Relaxed structures: Sr2SnO4

In Sr2SnO4, one Sn atom in 4 was replaced by Zr, W or Ir. All runs used one cell of 28 atoms, in which the atoms and the lattice relaxed.

Zr substituting for Sn in Sr2SnO4 (P42/ncm), 1 in 4, relaxed in HSE06:
{"group": "C2/m", "cell": {"a": 8.2, "b": 8.19, "c": 12.467, "beta": 90.07}, "sites": [["O", "4g", 0, 0.2502, 0], ["O", "4h", 0, 0.2489, 0.5], ["O", "4i", 0.0412, 0, 0.6632], ["O", "4i", 0.0445, 0.5, 0.3348], ["O", "4i", 0.2488, 0, 0.4736], ["O", "4i", 0.2493, 0, 0.9727], ["O", "8j", 0.2497, 0.2909, 0.8381], ["Sn", "2c", 0, 0, 0.5], ["Sn", "4e", 0.25, 0.25, 0], ["Sr", "4i", 0.0132, 0.5, 0.8546], ["Sr", "4i", 0.0139, 0, 0.1464], ["Sr", "8j", 0.25, 0.2649, 0.3511], ["Zr", "2d", 0, 0.5, 0.5]]}

Zr substituting for Sn in Sr2SnO4 (P42/ncm), 1 in 4, relaxed in r2SCAN+rVV10:
{"group": "C2/m", "cell": {"a": 8.162, "b": 8.156, "c": 12.507, "beta": 90.05}, "sites": [["O", "4g", 0, 0.2499, 0], ["O", "4h", 0, 0.2486, 0.5], ["O", "4i", 0.0378, 0, 0.6638], ["O", "4i", 0.0415, 0.5, 0.3342], ["O", "4i", 0.2485, 0, 0.4752], ["O", "4i", 0.2496, 0, 0.9751], ["O", "8j", 0.2497, 0.2869, 0.8376], ["Sn", "2c", 0, 0, 0.5], ["Sn", "4e", 0.25, 0.25, 0], ["Sr", "4i", 0.0111, 0.5, 0.8548], ["Sr", "4i", 0.0114, 0, 0.1463], ["Sr", "8j", 0.2498, 0.2626, 0.3512], ["Zr", "2d", 0, 0.5, 0.5]]}
